Relaxed structures: HfGeO4

Films of HfGeO4 with (100) faces were cut to different thicknesses. Each has the bulk's composition, and bare surfaces. Indices refer to the conventional cell of the ordered crystal (I-4m2). The in-plane lattice was held at the bulk's, and all atoms relaxed.

The (100) surface of HfGeO4 (I-4m2), 3.9 Å film, relaxed in PBE (Quantum ESPRESSO):
12
Lattice="3.8484 0 0 0 10.2067 0 0 0 14.9323" pbc="T T F"
O 1.924 6.568 5.866
O 0 0.892 6.474
O 0 4.605 6.686
Ge 1.924 5.067 6.881
O 1.924 3.251 7.325
Hf 0 2.582 7.435
Hf 1.924 7.686 7.497
O 0 8.355 7.607
Ge 0 10.17 8.051
O 1.924 9.709 8.247
O 1.924 5.995 8.458
O 0 1.464 9.066

The (100) surface of HfGeO4 (I-4m2), 5.8 Å film, relaxed in PBE (Quantum ESPRESSO):
18
Lattice="3.8484 0 0 0 10.2067 0 0 0 16.8647" pbc="T T F"
O 1.924 3.157 6.1
O 0 4.72 6.197
O 1.924 6.828 6.492
Hf 0 2.584 6.577
Ge 1.924 5.076 6.583
O 0 0.653 6.881
O 0 2.951 8.432
O 1.924 5.195 8.432
Hf 1.924 7.466 8.432
O 0 8.113 8.432
O 1.924 9.586 8.432
Ge 0 9.961 8.432
O 0 0.653 9.984
Hf 0 2.584 10.287
Ge 1.924 5.076 10.282
O 1.924 6.828 10.372
O 0 4.72 10.668
O 1.924 3.157 10.765

The (100) surface of HfGeO4 (I-4m2), 7.7 Å film, relaxed in PBE (Quantum ESPRESSO):
24
Lattice="3.8484 0 0 0 10.2067 0 0 0 18.797" pbc="T T F"
O 1.924 3.169 6.308
O 1.924 6.716 6.393
O 0 0.554 6.587
O 0 4.658 6.65
Hf 0 2.518 6.725
Ge 1.924 5.02 6.849
O 0 8.293 8.145
Hf 1.924 7.662 8.175
O 1.924 9.813 8.317
Ge 0 10.159 8.3
O 0 2.299 8.602
O 1.924 5.482 8.644
O 0 0.379 10.153
O 1.924 7.403 10.195
O 0 4.71 10.48
Ge 1.924 5.056 10.497
Hf 0 2.559 10.622
O 1.924 3.19 10.652
Ge 0 10.124 11.948
Hf 1.924 7.622 12.072
O 1.924 9.761 12.147
O 1.924 5.658 12.21
O 0 1.612 12.404
O 0 8.272 12.489
